Relaxed structures: WN

In WN, every W atom was replaced by V, Cr, Nb or Mo. Each began in the structure of WN, and the atoms and the lattice relaxed within its symmetry.

VN (P-6m2), relaxed in PBE:
{"group": "P-6m2", "cell": {"a": 2.74, "c": 2.646}, "sites": [["N", "1e", "2/3", "1/3", 0], ["V", "1b", 0, 0, 0.5]]}

NbN (P-6m2), held on the lattice of WN, relaxed in PBE:
{"group": "P-6m2", "cell": {"a": 2.867, "c": 2.905}, "sites": [["N", "1e", "2/3", "1/3", 0], ["Nb", "1b", 0, 0, 0.5]]}
